Relaxed structures: GaNO4

Films of GaNO4 with (100) faces were cut to different thicknesses. Each has the bulk's composition, and bare surfaces. The in-plane lattice was held at the bulk's, and all atoms relaxed.

The (100) surface of GaNO4 (I-4), 4.5 Å film, relaxed in PBEsol (VASP):
12
Lattice="4.5352 0 0 0 6.4597 0 0 0 16.906" pbc="T T F"
O 2.985 2.339 5.171
O 0.436 2.281 6.075
N 3.681 2.248 6.153
O 3.221 2.121 7.363
Ga 1.259 2.028 7.849
O 1.135 0.288 8.125
O 1.133 3.518 8.781
Ga 1.008 5.257 9.057
O 3.581 5.35 9.543
O 1.832 5.511 10.831
N 3.122 5.478 10.753
O 3.818 5.568 11.735

The (100) surface of GaNO4 (I-4), 6.8 Å film, relaxed in PBEsol (VASP):
18
Lattice="4.5352 0 0 0 6.4597 0 0 0 19.1737" pbc="T T F"
O 3.114 2.638 5.195
N 3.774 2.508 6.194
O 0.522 2.662 6.187
O 3.283 2.203 7.36
Ga 1.397 2.103 7.856
O 0.833 0.512 8.259
O 3.043 5.137 8.736
O 1.331 3.647 8.857
N 2.268 4.407 9.587
Ga 0 6.067 9.587
O 3.204 3.647 10.317
O 1.492 5.137 10.438
O 3.702 0.512 10.914
Ga 3.138 2.103 11.317
O 1.252 2.203 11.814
N 0.761 2.508 12.98
O 4.013 2.662 12.987
O 1.421 2.638 13.979

The (100) surface of GaNO4 (I-4), 9.1 Å film, relaxed in PBEsol (VASP):
24
Lattice="4.5352 0 0 0 6.4597 0 0 0 21.4414" pbc="T T F"
O 3.004 2.706 5.261
O 0.415 2.767 6.244
N 3.668 2.597 6.259
O 3.189 2.3 7.431
Ga 1.284 2.337 7.953
O 0.843 0.696 8.33
O 1.345 4.094 8.539
O 3.229 5.221 8.846
N 2.3 4.491 9.508
Ga 0.15 6.167 9.63
O 2.883 3.406 10.125
O 1.587 5.208 10.448
O 0.68 1.978 10.994
O 3.92 0.176 11.316
Ga 2.118 2.937 11.811
N 4.502 1.261 11.933
O 3.574 1.991 12.596
O 0.922 0.864 12.902
O 1.425 3.926 13.112
Ga 0.984 5.567 13.488
O 3.614 5.53 14.011
N 3.135 5.827 15.182
O 1.852 5.996 15.197
O 3.799 5.936 16.181
